Computed properties of Y6In2O (Fm-3m)

The starting structure is a calculated one from the Alexandria database (agm005776517).

How was it computed?
Structure relaxed by r2SCAN in the program VASP. Also run on that structure: the hybrid HSE06 (VASP). Relaxed separately: PBEsol (VASP).

Computing times, on virtual CPUs of a shared Intel Xeon server
Method | k-points | One run
r2SCAN (VASP) | 6×6×6 | 3.7 min on 2 CPUs
PBEsol (VASP) | 6×6×6 | 2.9 min on 1 CPU
TM (VASP) | 6×6×6 | 2.4 min on 4 CPUs
LAK (VASP) | 6×6×6 | 3.2 min on 8 CPUs
HSE06 (VASP) | 6×6×6 | 21 min on 16 CPUs
One run is the wall time to compute the 9-atom cell from scratch, at fixed geometry with those k-points, plus any analysis of its bands, orbitals and charges, which differs between methods. HSE06 (VASP) takes its exact exchange from every second k-point along each axis.

HSE06 tends to make a metal's bands too wide and its moments too large, so a GGA is often nearer to measurement. The density of states is a broadened average over interpolated bands, and can be 20% or more from the value at the Fermi level itself.

Where are the atoms?
The crystal is cubic (Fm-3m). Its primitive cell in fractional coordinates:
a, b, c = 6.85, 6.85, 6.85 Å; α, β, γ = 60°, 60°, 60°
O 0 0 0
Y 0.7536 0.2464 0.2464
Y 0.2464 0.7536 0.7536
Y 0.2464 0.7536 0.2464
Y 0.7536 0.2464 0.7536
Y 0.2464 0.2464 0.7536
Y 0.7536 0.7536 0.2464
In 0.25 0.25 0.25
In 0.75 0.75 0.75

What does the calculation predict?
Property | Method and value
Formation energy (eV/atom) | r2SCAN gives −1.020, PBEsol gives −0.966
Volume per atom (Å³) | r2SCAN gives 25.26, PBEsol gives 24.26
Bulk modulus (GPa) | r2SCAN gives 65, PBEsol gives 67
Density of states at E_F (states/eV per atom) | r2SCAN gives 0.93, HSE06 gives 0.72, PBEsol gives 0.83
Shear modulus (GPa) | r2SCAN gives 34, PBEsol gives 38
Debye temperature from elasticity (K) | r2SCAN gives 278, PBEsol gives 290

It has no band gap in r2SCAN, and the states at the Fermi level are mainly Y d. It has none in HSE06 either.

What is known of its stability?
At 0 K, PBEsol finds no imaginary vibration at the zone centre.